In3Bi3Te2Se4 (P1)

In3Bi3Te2Se4 was derived from InBiTe2 (R3m) by replacing 66.7% of the Te by Se in an ordered pattern.

How was it computed?
Structure relaxed by PBEsol in our DFT code. Relaxed separately: the machine-learned potential MACE-MPA-0 and r2SCAN (our DFT code).

Computing times, on virtual CPUs of a shared AMD EPYC server
Method | k-points | One run
PBEsol (our DFT code) | 4×4×4 | 2.6 min on 1 CPU
r2SCAN (our DFT code) | 4×4×4 | 66 s on 2 CPUs
B3PW91 (VASP) | 3×3×2 | not given
HSE06 (VASP) | 2×2×2 | not given
MACE-MPA-0 | n/a | under 1 s on 1 CPU
One run is the wall time to compute the 12-atom cell from scratch, at fixed geometry with those k-points, plus any analysis of its bands, orbitals and charges, which differs between methods. Semilocal runs correct the energies, forces and stresses of HSE06 (VASP) for a coarse k-mesh, and a single run's time leaves them out.

Spin-orbit coupling is left out of the properties listed below, though the crystal holds Bi and Te.

Where are the atoms?
The crystal is triclinic (P1). Its primitive cell in extended XYZ format, in Å:
12
Lattice="-0.0062 7.3141 0.005 -6.3413 3.6624 0.0214 -2.1369 1.2261 7.8033" pbc="T T T"
In -4.362 4.709 3.761
In -6.129 8.511 3.727
In -2.194 1.416 3.721
Se -2.174 6.123 6.163
Se -4.271 9.738 6.183
Se -4.233 2.474 1.737
Se -6.317 6.088 1.836
Te -6.345 6.112 6.009
Te -2.148 6.083 2.005
Bi -2.178 8.521 7.804
Bi -2.04 3.607 0.011
Bi -6.413 8.616 7.812

What does the calculation predict?
Property | Method and value
Band gap (eV) | r2SCAN gives 0.79
Formation energy (eV/atom) | PBEsol gives −0.282, MACE-MPA-0 gives −0.328, r2SCAN gives −0.349
Volume per atom (Å³) | PBEsol gives 30.12, MACE-MPA-0 gives 32.50, r2SCAN gives 32.41
Bulk modulus (GPa) | PBEsol gives 30, MACE-MPA-0 gives 27, r2SCAN gives 21
Harmonic-mean electron mass (m_e) | r2SCAN gives 0.506

OptB88-vdW in the program VASP disagrees on the band gap, giving 0.29 eV. GAM in the program VASP disagrees on the volume per atom, giving 36.97 Å³.

What is known of its stability?
At 0 K, PBEsol finds no imaginary vibration at the zone centre. Its PBEsol energy of mixing from InBiTe2 and InBiSe2 in the R3m structure is +12 meV/atom.